Relaxed structures: HfSnS2Se2

A uniaxial stress strained HfSnS2Se2 along [11-20]. Positive strain is tensile. The atoms and the rest of the lattice relaxed, so that the only stress is the imposed one.

HfSnS2Se2 (P3m1), relaxed in r2SCAN+D3(BJ):
{"group": "P3m1", "cell": {"a": 3.716, "c": 12.249}, "sites": [["Hf", "1c", "2/3", "1/3", 0.6206], ["S", "1b", "1/3", "2/3", 0.001], ["S", "1b", "1/3", "2/3", 0.5083], ["Se", "1a", 0, 0, 0.7505], ["Se", "1c", "2/3", "1/3", 0.2501], ["Sn", "1a", 0, 0, 0.1195]]}

HfSnS2Se2 (P3m1), relaxed in rVV10:
{"group": "P3m1", "cell": {"a": 3.778, "c": 12.168}, "sites": [["Hf", "1c", "2/3", "1/3", 0.6199], ["S", "1b", "1/3", "2/3", 0.5066], ["S", "1b", "1/3", "2/3", 0.9969], ["Se", "1a", 0, 0, 0.7528], ["Se", "1c", "2/3", "1/3", 0.2545], ["Sn", "1a", 0, 0, 0.1194]]}

HfSnS2Se2 (P3m1), -0.75% uniaxial strain along [11-20], relaxed in r2SCAN+D3(BJ):
{"group": "Cm", "cell": {"a": 6.446, "b": 3.688, "c": 12.274, "beta": 90.02}, "sites": [["Hf", "2a", 0.1653, 0.5, 0.3793], ["S", "2a", 0.0017, 0, 0.9991], ["S", "2a", 0.4979, 0.5, 0.4918], ["Se", "2a", 0.1678, 0.5, 0.7499], ["Se", "2a", 0.3324, 0, 0.2493], ["Sn", "2a", 0.3349, 0, 0.8805]]}

HfSnS2Se2 (P3m1), -0.75% uniaxial strain along [11-20], relaxed in rVV10:
{"group": "Cm", "cell": {"a": 6.554, "b": 3.75, "c": 12.191, "beta": 90.04}, "sites": [["Hf", "2a", 0.166, 0.5, 0.38], ["S", "2a", 0.0011, 0, 0.0032], ["S", "2a", 0.4986, 0.5, 0.4936], ["Se", "2a", 0.167, 0.5, 0.7455], ["Se", "2a", 0.3328, 0, 0.2471], ["Sn", "2a", 0.3343, 0, 0.8807]]}

HfSnS2Se2 (P3m1), -1.5% uniaxial strain along [11-20], relaxed in r2SCAN+D3(BJ):
{"group": "Cm", "cell": {"a": 6.457, "b": 3.66, "c": 12.29, "beta": 90.06}, "sites": [["Hf", "2a", 0.1645, 0.5, 0.3793], ["S", "2a", 0.003, 0, 0.9992], ["S", "2a", 0.4965, 0.5, 0.4921], ["Se", "2a", 0.1682, 0.5, 0.7497], ["Se", "2a", 0.3319, 0, 0.2492], ["Sn", "2a", 0.336, 0, 0.8805]]}

HfSnS2Se2 (P3m1), -1.5% uniaxial strain along [11-20], relaxed in rVV10:
{"group": "Cm", "cell": {"a": 6.565, "b": 3.721, "c": 12.216, "beta": 90.07}, "sites": [["Hf", "2a", 0.1648, 0.5, 0.38], ["S", "2a", 0.0029, 0, 0.0032], ["S", "2a", 0.4966, 0.5, 0.4937], ["Se", "2a", 0.1679, 0.5, 0.7455], ["Se", "2a", 0.3319, 0, 0.2469], ["Sn", "2a", 0.3359, 0, 0.8807]]}

HfSnS2Se2 (P3m1), -2.25% uniaxial strain along [11-20], relaxed in r2SCAN+D3(BJ):
{"group": "Cm", "cell": {"a": 6.466, "b": 3.632, "c": 12.307, "beta": 90.07}, "sites": [["Hf", "2a", 0.1634, 0.5, 0.3793], ["S", "2a", 0.0044, 0, 0.9993], ["S", "2a", 0.4948, 0.5, 0.4924], ["Se", "2a", 0.1688, 0.5, 0.7495], ["Se", "2a", 0.3315, 0, 0.249], ["Sn", "2a", 0.3372, 0, 0.8804]]}

HfSnS2Se2 (P3m1), -2.25% uniaxial strain along [11-20], relaxed in rVV10:
{"group": "Cm", "cell": {"a": 6.575, "b": 3.693, "c": 12.239, "beta": 90.12}, "sites": [["Hf", "2a", 0.1646, 0.5, 0.3799], ["S", "2a", 0.0038, 0, 0.0033], ["S", "2a", 0.4957, 0.5, 0.494], ["Se", "2a", 0.1678, 0.5, 0.7454], ["Se", "2a", 0.3317, 0, 0.2467], ["Sn", "2a", 0.3365, 0, 0.8807]]}

HfSnS2Se2 (P3m1), -2.25% uniaxial strain along [11-20], other dimensions held, relaxed in r2SCAN+D3(BJ):
{"group": "Cm", "cell": {"a": 6.436, "b": 3.632, "c": 12.25, "beta": 90.0}, "sites": [["Hf", "2a", 0.1637, 0.5, 0.3793], ["S", "2a", 0.0039, 0, 0], ["S", "2a", 0.495, 0.5, 0.4932], ["Se", "2a", 0.169, 0.5, 0.7488], ["Se", "2a", 0.3316, 0, 0.2482], ["Sn", "2a", 0.3369, 0, 0.8804]]}

HfSnS2Se2 (P3m1), -2.25% uniaxial strain along [11-20], other dimensions held, relaxed in rVV10:
{"group": "Cm", "cell": {"a": 6.544, "b": 3.693, "c": 12.168, "beta": 90.0}, "sites": [["Hf", "2a", 0.1641, 0.5, 0.38], ["S", "2a", 0.0036, 0, 0.004], ["S", "2a", 0.4953, 0.5, 0.495], ["Se", "2a", 0.1685, 0.5, 0.7445], ["Se", "2a", 0.3318, 0, 0.246], ["Sn", "2a", 0.3366, 0, 0.8806]]}
